Relaxed structures: MoSeTe

One point defect at a time was put into MoSeTe: Mo vacancy (next to 6 Se); Te vacancy; Mo interstitial. The perfect cell has 24 atoms. Its lattice was held, and the atoms relaxed.

A neutral Mo vacancy (next to 6 Se) in MoSeTe (P-6m2), 24-atom cell, spin-polarized, relaxed in rev-vdW-DF2 (VASP):
{"group": "P-6m2", "cell": {"a": 6.831, "c": 13.541}, "sites": [["Mo", "1f", "2/3", "1/3", 0.5], ["Mo", "3j", 0.0072, 0.5036, 0], ["Mo", "3k", 0.1668, 0.3337, 0.5], ["Se", "2i", "2/3", "1/3", 0.1195], ["Se", "6n", 0.1696, 0.3392, 0.1201], ["Te", "2g", 0, 0, 0.3625], ["Te", "6n", 0.5001, 0.0002, 0.362]]}

A neutral Mo interstitial in MoSeTe (P-6m2), 24-atom cell, relaxed in rev-vdW-DF2 (VASP):
{"group": "P3m1", "cell": {"a": 6.831, "c": 13.541}, "sites": [["Mo", "1a", 0, 0, 0.4969], ["Mo", "1a", 0, 0, 0.7645], ["Mo", "1a", 0, 0, 0.9885], ["Mo", "3d", 0.0142, 0.5071, 0.4963], ["Mo", "3d", 0.5104, 0.0209, 0.9944], ["Se", "1c", "2/3", "1/3", 0.1217], ["Se", "1c", "2/3", "1/3", 0.8673], ["Se", "3d", 0.1652, 0.3304, 0.1114], ["Se", "3d", 0.1724, 0.3448, 0.873], ["Te", "1b", "1/3", "2/3", 0.3533], ["Te", "1b", "1/3", "2/3", 0.6392], ["Te", "3d", 0.3334, 0.1667, 0.3603], ["Te", "3d", 0.3414, 0.1707, 0.633]]}
